Crystal record: KLi4CuO2Se (P4/mmm)

KLi4CuO2Se was modelled from KNa4CuO2Se (P4/mmm) by replacing Na by Li.

The geometry is from HSE06 (VASP, 520 eV cutoff) under symmetry constraints. Single-point runs followed with G0W0@r2SCAN (VASP) and local-orbital PBEsol+U (SIESTA; U = 5.5 eV on Cu 3d). Values from r2SCAN (VASP) follow a separate relaxation.

Computing times, on virtual CPUs of a shared Intel Xeon server
Method | k-points | One run
HSE06 (VASP) | 4×4×2 | not given
r2SCAN (VASP) | 6×6×3 | not given
PBEsol+U (SIESTA) | 6×6×3 | 2.2 min on 2 CPUs
SCAN (VASP) | 6×6×3 | not given
RS-DDH (VASP) | 3×3×2 | not given
G0W0@r2SCAN (VASP) | 3×3×2 | not given
evGW0@r2SCAN (VASP) | 3×3×2 | not given
One run is the wall time to compute the 9-atom cell from scratch, at fixed geometry with those k-points, plus any analysis of its bands, orbitals and charges, which differs between methods. One run of RS-DDH (VASP) leaves out the run for its permittivity. Semilocal runs correct the energies, forces and stresses of HSE06 (VASP) for a coarse k-mesh, and a single run's time leaves them out.

A machine-learned potential finds that this structure, once disturbed, distorts and gains at least 86 meV per atom. The G0W0@r2SCAN k-mesh misses a band edge, which was reached by a step of 0.20 eV along the r2SCAN bands. The HSE06 k-mesh is coarse, which can put its gap about 0.05 eV off.

The crystal is tetragonal (P4/mmm). Its primitive cell in POSCAR format:
KLi4CuO2Se
1.0
4.1441 0 0
0 4.1441 0
0 0 8.6905
O Li K Cu Se
2 4 1 1 1
Direct
0 0 0.2927
0 0 0.7073
0 0.5 0.2491
0 0.5 0.7509
0.5 0 0.2491
0.5 0 0.7509
0 0 0
0 0 0.5
0.5 0.5 0

Band gap (eV): HSE06 gives 2.77, G0W0@r2SCAN gives 3.76, r2SCAN gives 2.10, PBEsol+U gives 1.67
Formation energy (eV/atom): HSE06 gives −1.273, r2SCAN gives −1.351
Volume per atom (Å³): HSE06 gives 16.58, r2SCAN gives 16.53
Harmonic-mean electron mass (m_e): r2SCAN gives 0.969, PBEsol+U gives 0.718
Harmonic-mean hole mass (m_e): r2SCAN gives 0.65

In HSE06 the valence edge is mainly Se p. The self-consistent evGW0@r2SCAN in the program VASP gives a band gap of 4.07 eV.

At 0 K, PBEsol in the program VASP finds no imaginary vibration at the zone centre, though the machine-learned potential MACE-MPA-0 finds a vibration that is very soft or unstable.